Relaxed structures: N

Hydrostatic pressure was applied to N. The atoms and the lattice relaxed at each pressure.

N (Immm), relaxed in rev-vdW-DF2 (Quantum ESPRESSO) (doubtful: two programs disagree under rev-vdW-DF2):
{"group": "Immm", "cell": {"a": 3.698, "b": 4.762, "c": 4.842}, "sites": [["N", "4i", 0, 0, 0.1145]]}

N (Immm), relaxed in LDA (VASP) (doubtful: it relaxed to a cell whose proportions differ from the given one's by over 8%):
{"group": "Immm", "cell": {"a": 3.455, "b": 4.256, "c": 4.498}, "sites": [["N", "4i", 0, 0, 0.1229]]}

N (Immm), relaxed in vdW-DF3-opt1 (Quantum ESPRESSO):
{"group": "Immm", "cell": {"a": 3.608, "b": 4.606, "c": 4.736}, "sites": [["N", "4i", 0, 0, 0.1165]]}

N (Immm), relaxed in r2SCAN+D4 (VASP):
{"group": "Immm", "cell": {"a": 3.517, "b": 4.663, "c": 4.821}, "sites": [["N", "4g", 0, 0.1187, 0]]}

N (Immm), at 1.5 GPa, relaxed in LDA (VASP) (doubtful: it relaxed to a cell whose proportions differ from the given one's by over 8%):
{"group": "Immm", "cell": {"a": 3.264, "b": 4.123, "c": 4.291}, "sites": [["N", "4i", 0, 0, 0.1288]]}

N (Immm), at 1.5 GPa, relaxed in vdW-DF3-opt1 (Quantum ESPRESSO):
{"group": "Immm", "cell": {"a": 3.333, "b": 4.381, "c": 4.398}, "sites": [["N", "4i", 0, 0, 0.1254]]}

N (Immm), at 1.5 GPa, relaxed in r2SCAN+D4 (VASP):
{"group": "Immm", "cell": {"a": 3.295, "b": 4.383, "c": 4.534}, "sites": [["N", "4g", 0, 0.1262, 0]]}

N (Immm), at 3 GPa, relaxed in LDA (VASP):
{"group": "Immm", "cell": {"a": 3.168, "b": 4.027, "c": 4.186}, "sites": [["N", "4i", 0, 0, 0.132]]}

N (Immm), at 3 GPa, relaxed in vdW-DF3-opt1 (Quantum ESPRESSO):
{"group": "Immm", "cell": {"a": 3.219, "b": 4.248, "c": 4.267}, "sites": [["N", "4i", 0, 0, 0.1293]]}

N (Immm), at 3 GPa, relaxed in r2SCAN+D4 (VASP):
{"group": "Immm", "cell": {"a": 3.192, "b": 4.262, "c": 4.381}, "sites": [["N", "4g", 0, 0.1297, 0]]}

N (Immm), at 4.5 GPa, relaxed in rev-vdW-DF2 (Quantum ESPRESSO) (doubtful: two programs disagree under rev-vdW-DF2):
{"group": "Immm", "cell": {"a": 3.183, "b": 4.219, "c": 4.219}, "sites": [["N", "4g", 0, 0.1312, 0]]}

N (Immm), at 4.5 GPa, relaxed in LDA (VASP):
{"group": "Immm", "cell": {"a": 3.102, "b": 3.953, "c": 4.115}, "sites": [["N", "4i", 0, 0, 0.1343]]}

N (Immm), at 4.5 GPa, relaxed in vdW-DF3-opt1 (Quantum ESPRESSO):
{"group": "Immm", "cell": {"a": 3.144, "b": 4.153, "c": 4.183}, "sites": [["N", "4i", 0, 0, 0.1318]]}

N (Immm), at 4.5 GPa, relaxed in r2SCAN+D4 (VASP):
{"group": "Immm", "cell": {"a": 3.123, "b": 4.182, "c": 4.274}, "sites": [["N", "4g", 0, 0.1322, 0]]}

N (Immm), at 6 GPa, relaxed in r2SCAN+D3(BJ) (VASP) (doubtful: two programs disagree under rev-vdW-DF2):
{"group": "Immm", "cell": {"a": 3.067, "b": 4.12, "c": 4.19}, "sites": [["N", "4g", 0, 0.1341, 0]]}

N (Immm), at 6 GPa, relaxed in LDA (VASP):
{"group": "Immm", "cell": {"a": 3.054, "b": 3.89, "c": 4.061}, "sites": [["N", "4i", 0, 0, 0.1361]]}

N (Immm), at 6 GPa, relaxed in vdW-DF3-opt1 (Quantum ESPRESSO):
{"group": "Immm", "cell": {"a": 3.089, "b": 4.077, "c": 4.12}, "sites": [["N", "4i", 0, 0, 0.1338]]}

N (Immm), at 6 GPa, relaxed in r2SCAN+D4 (VASP):
{"group": "Immm", "cell": {"a": 3.072, "b": 4.123, "c": 4.192}, "sites": [["N", "4g", 0, 0.134, 0]]}
